Crystal record: CoB2Si12 (Imma)

The starting structure is that of MgB12C2 (Imma), with Mg replaced by Co, B replaced by Si, and C replaced by B.

Method
VASP relaxed the atoms and the lattice in PBE, with PBE PAW potentials (B, Si, Co), a 520 eV cutoff, Gaussian smearing of 0.1 eV and 4×4×4 k-points along the computed cell's own vectors. The spins are collinear and spin–orbit coupling is left out, so no moment has an orbital part. An atom's moment is the part within a sphere round it, so the atoms' moments needn't add up to the cell's.

Computing times, on virtual CPUs of a shared Intel Xeon server
Method | k-points | Work | Runs | Total CPU time
PBE (VASP) | 4×4×4 | 1 cell of 30 atoms, relaxed | 5 | 2.5 h
A total includes any relaxation, mostly from another method's geometry, and further runs for band edges, spin states, other properties or references, whose cells and meshes can differ.

A machine-learned potential finds that the relaxed structure, once disturbed, distorts and gains about 13 meV per atom or more. The atoms moved far, or the cell changed much in shape, as it relaxed. So its bonds may not be those of the starting structure. The PBE formation energy is against the pure elements, each relaxed by the same method, and has no fitted corrections. In a test on known compounds, such values lay typically 0.05 eV per atom from measured enthalpies, and over 0.18 in one case of ten.

Results
Net spin moment of the 30-atom cell: PBE gives 0.00 μB
Formation energy: PBE gives 0.286 eV/atom
Volume: PBE gives 15.07 Å³ per atom

In PBE the state given has no atom with a moment of 0.1 μB or more, and no gap or one of under 0.1 eV. Its spins started with sizes of 2.5 μB on Co. The crystal was first relaxed from a start with parallel spins, and one other pattern of signs was then tried at that geometry. That ended with much the same moments as the first. An order that wasn't tried may lie lower. The relaxation kept the symmetry of the atoms and their starting spins. Any distortions of under 0.02 Å were then averaged out.

As the formation energy is positive, the crystal is unstable against its elements in this method.

Structure
The crystal is orthorhombic (Imma). Its 30-atom cell in fractional coordinates:
a, b, c = 8.736, 8.736, 8.736 Å; α, β, γ = 132.1°, 98.47°, 100.5°
B 0.691 0.3676 0.3234
B 0.4558 0.6324 0.8234
B 0.5442 0.3676 0.1766
B 0.309 0.6324 0.6766
Si 0.4979 0.1841 0.8475
Si 0.6831 0.2346 0.4485
Si 0.0269 0.8359 0.56
Si 0.1635 0.8159 0.8138
Si 0.5021 0.3496 0.6862
Si 0.8365 0.1841 0.1862
Si 0.7759 0.8359 0.309
Si 0.3169 0.7654 0.5515
Si 0.5021 0.8159 0.1525
Si 0.3109 0.959 0.3519
Si 0.2241 0.1641 0.691
Si 0.8929 0.041 0.8519
Si 0.8365 0.6504 0.6525
Si 0.7139 0.7654 0.9485
Si 0.2241 0.5331 0.06
Si 0.4979 0.6504 0.3138
Si 0.7759 0.4669 0.94
Si 0.0269 0.4669 0.191
Si 0.9731 0.5331 0.809
Si 0.2861 0.2346 0.0515
Si 0.6891 0.041 0.6481
Si 0.9731 0.1641 0.44
Si 0.1071 0.959 0.1481
Si 0.1635 0.3496 0.3475
Co 0.2041 0.4541 0.75
Co 0.7959 0.5459 0.25

Spin moments in μB, in the same order of atoms:
PBE: 0.00 0.00 0.00 0.00 0.00 0.00 0.00 0.00 0.00 0.00 0.00 0.00 0.00 0.00 0.00 0.00 0.00 0.00 0.00 0.00 0.00 0.00 0.00 0.00 0.00 0.00 0.00 0.00 0.00 0.00